Relaxed structures: Mg7InSn2

The amount of Bi in Mg7InSn2 was varied, by putting it in place of one Sn atom in cells of 50 and 20 atoms. In each cell the atoms and the lattice relaxed.

Mg7InSn2 (I4/mmm), relaxed in HSE06:
{"group": "I4/mmm", "cell": {"a": 4.818, "c": 21.119}, "sites": [["In", "2b", 0, 0, 0.5], ["Mg", "2a", 0, 0, 0], ["Mg", "4d", 0, 0.5, 0.25], ["Mg", "8g", 0, 0.5, 0.0899], ["Sn", "4e", 0, 0, 0.1699]]}

Mg7InSn2 (I4/mmm), relaxed in HSEsol:
{"group": "I4/mmm", "cell": {"a": 4.786, "c": 20.95}, "sites": [["In", "2b", 0, 0, 0.5], ["Mg", "2a", 0, 0, 0], ["Mg", "4d", 0, 0.5, 0.25], ["Mg", "8g", 0, 0.5, 0.0898], ["Sn", "4e", 0, 0, 0.1699]]}

Bi substituting for Sn in Mg7InSn2 (I4/mmm), 10% Bi, relaxed in r2SCAN:
{"group": "I4", "cell": {"a": 10.768, "c": 21.187}, "sites": [["Bi", "2a", 0, 0, 0.9733], ["In", "2a", 0, 0, 0.3003], ["In", "8c", 0.1006, 0.301, 0.7996], ["Mg", "2a", 0, 0, 0.7969], ["Mg", "4b", 0, 0.5, 0.0494], ["Mg", "4b", 0, 0.5, 0.2108], ["Mg", "4b", 0, 0.5, 0.3891], ["Mg", "8c", 0.0972, 0.2988, 0.2996], ["Mg", "8c", 0.0983, 0.8001, 0.5502], ["Mg", "8c", 0.1002, 0.8002, 0.3895], ["Mg", "8c", 0.1003, 0.8011, 0.211], ["Mg", "8c", 0.1008, 0.7982, 0.7109], ["Mg", "8c", 0.1011, 0.7976, 0.8857], ["Mg", "8c", 0.104, 0.7933, 0.0534], ["Sn", "2a", 0, 0, 0.6312], ["Sn", "8c", 0.0995, 0.301, 0.1303], ["Sn", "8c", 0.1013, 0.3001, 0.4698]]}

Bi substituting for Sn in Mg7InSn2 (I4/mmm), 10% Bi, relaxed in PBEsol:
{"group": "I4", "cell": {"a": 10.707, "c": 21.271}, "sites": [["Bi", "2a", 0, 0, 0.9734], ["In", "2a", 0, 0, 0.3002], ["In", "8c", 0.1007, 0.3006, 0.7996], ["Mg", "2a", 0, 0, 0.7977], ["Mg", "4b", 0, 0.5, 0.0493], ["Mg", "4b", 0, 0.5, 0.2102], ["Mg", "4b", 0, 0.5, 0.3896], ["Mg", "8c", 0.0976, 0.2985, 0.2995], ["Mg", "8c", 0.0982, 0.8001, 0.55], ["Mg", "8c", 0.1, 0.8001, 0.3902], ["Mg", "8c", 0.1002, 0.801, 0.21], ["Mg", "8c", 0.1003, 0.7988, 0.7101], ["Mg", "8c", 0.1009, 0.7975, 0.8868], ["Mg", "8c", 0.104, 0.7932, 0.0535], ["Sn", "2a", 0, 0, 0.6308], ["Sn", "8c", 0.0997, 0.3013, 0.1303], ["Sn", "8c", 0.1013, 0.3001, 0.4698]]}

Bi substituting for Sn in Mg7InSn2 (I4/mmm), 25% Bi, relaxed in r2SCAN:
{"group": "Amm2", "cell": {"a": 6.809, "b": 6.782, "c": 21.526}, "sites": [["Bi", "2a", 0, 0, 0.1728], ["In", "2a", 0, 0, 0.4994], ["In", "2b", 0.5, 0, 0.9992], ["Mg", "2a", 0, 0, 0.9994], ["Mg", "2b", 0.5, 0, 0.4961], ["Mg", "8f", 0.248, 0.2485, 0.9108], ["Mg", "8f", 0.2545, 0.2453, 0.5859], ["Mg", "8f", 0.257, 0.2437, 0.7534], ["Sn", "2a", 0, 0, 0.8301], ["Sn", "2b", 0.5, 0, 0.3319], ["Sn", "2b", 0.5, 0, 0.6706]]}

Bi substituting for Sn in Mg7InSn2 (I4/mmm), 25% Bi, relaxed in PBEsol:
{"group": "Amm2", "cell": {"a": 6.787, "b": 6.755, "c": 21.521}, "sites": [["Bi", "2a", 0, 0, 0.1726], ["In", "2a", 0, 0, 0.4994], ["In", "2b", 0.5, 0, 0.9992], ["Mg", "2a", 0, 0, 0.9995], ["Mg", "2b", 0.5, 0, 0.4965], ["Mg", "8f", 0.2482, 0.2487, 0.9103], ["Mg", "8f", 0.2543, 0.2456, 0.5866], ["Mg", "8f", 0.2573, 0.2437, 0.7533], ["Sn", "2a", 0, 0, 0.8301], ["Sn", "2b", 0.5, 0, 0.3318], ["Sn", "2b", 0.5, 0, 0.6703]]}

Bi substituting for Sn in Mg7InSn2 (I4/mmm), 25% Bi, relaxed in HSE06:
{"group": "Amm2", "cell": {"a": 6.826, "b": 6.784, "c": 21.615}, "sites": [["Bi", "2a", 0, 0, 0.8271], ["In", "2a", 0, 0, 0.5005], ["In", "2b", 0.5, 0, 0.0008], ["Mg", "2a", 0, 0, 0.0005], ["Mg", "2b", 0.5, 0, 0.5036], ["Mg", "8f", 0.248, 0.2486, 0.0898], ["Mg", "8f", 0.2544, 0.2455, 0.4134], ["Mg", "8f", 0.2571, 0.2438, 0.2467], ["Sn", "2a", 0, 0, 0.1701], ["Sn", "2b", 0.5, 0, 0.3294], ["Sn", "2b", 0.5, 0, 0.6682]]}

Bi substituting for Sn in Mg7InSn2 (I4/mmm), 25% Bi, relaxed in HSEsol:
{"group": "Amm2", "cell": {"a": 6.777, "b": 6.742, "c": 21.431}, "sites": [["Bi", "2a", 0, 0, 0.8272], ["In", "2a", 0, 0, 0.5005], ["In", "2b", 0.5, 0, 0.0007], ["Mg", "2a", 0, 0, 0.0007], ["Mg", "2b", 0.5, 0, 0.5035], ["Mg", "8f", 0.2483, 0.2488, 0.0898], ["Mg", "8f", 0.2542, 0.2456, 0.4133], ["Mg", "8f", 0.257, 0.2437, 0.2467], ["Sn", "2a", 0, 0, 0.1699], ["Sn", "2b", 0.5, 0, 0.3296], ["Sn", "2b", 0.5, 0, 0.6683]]}
